Relaxed structures: MoWO6

One point defect at a time was put into MoWO6: Mo vacancy; W vacancy; F interstitial. The perfect cell has 32 atoms. Its lattice was held, and the atoms relaxed.

A neutral W vacancy in MoWO6 (P4mm), 32-atom cell, relaxed in r2SCAN (VASP) (doubtful: the cell's symmetry or starting geometry may have kept it from a lower structure):
{"group": "I4mm", "cell": {"a": 10.591, "c": 8.027}, "sites": [["Mo", "8c", 0.2359, 0.2359, 0.9723], ["O", "2a", 0, 0, 0.0456], ["O", "2a", 0, 0, 0.728], ["O", "4b", 0, 0.5, 0.2654], ["O", "8c", 0.1233, 0.1233, 0.0429], ["O", "8c", 0.125, 0.125, 0.4646], ["O", "8c", 0.226, 0.226, 0.7598], ["O", "16e", 0.1246, 0.3738, 0.5116], ["W", "2a", 0, 0, 0.5167], ["W", "4b", 0, 0.5, 0.0472]]}

A neutral F interstitial in MoWO6 (P4mm), 32-atom cell, spin-polarized, relaxed in r2SCAN (VASP):
{"group": "Imm2", "cell": {"a": 10.591, "b": 10.591, "c": 8.027}, "sites": [["F", "2b", 0, 0.5, 0.9979], ["Mo", "4c", 0.2268, 0.5, 0.2129], ["Mo", "4c", 0.2281, 0.5, 0.7093], ["O", "4c", 0.2304, 0.5, 0.9975], ["O", "4c", 0.2424, 0.5, 0.4966], ["O", "4d", 0, 0.236, 0.0041], ["O", "4d", 0, 0.2377, 0.506], ["O", "8e", 0.1209, 0.3707, 0.7415], ["O", "8e", 0.1216, 0.3708, 0.2541], ["O", "8e", 0.1298, 0.1198, 0.7496], ["O", "8e", 0.1299, 0.1197, 0.2558], ["W", "4d", 0, 0.2283, 0.2877], ["W", "4d", 0, 0.2288, 0.7851]]}

A neutral F interstitial in MoWO6 (P4mm), 32-atom cell, spin-polarized, relaxed in PBEsol (VASP):
{"group": "Imm2", "cell": {"a": 10.608, "b": 10.608, "c": 7.927}, "sites": [["F", "2b", 0, 0.5, 0.0015], ["Mo", "4c", 0.2307, 0.5, 0.2115], ["Mo", "4c", 0.2313, 0.5, 0.7119], ["O", "4c", 0.2415, 0.5, 0.4955], ["O", "4c", 0.249, 0.5, 0.9962], ["O", "4d", 0, 0.2399, 0.5067], ["O", "4d", 0, 0.2442, 0.0074], ["O", "8e", 0.1225, 0.3715, 0.7446], ["O", "8e", 0.1234, 0.371, 0.2508], ["O", "8e", 0.1283, 0.1205, 0.2506], ["O", "8e", 0.1285, 0.1206, 0.7556], ["W", "4d", 0, 0.2321, 0.2832], ["W", "4d", 0, 0.2325, 0.784]]}
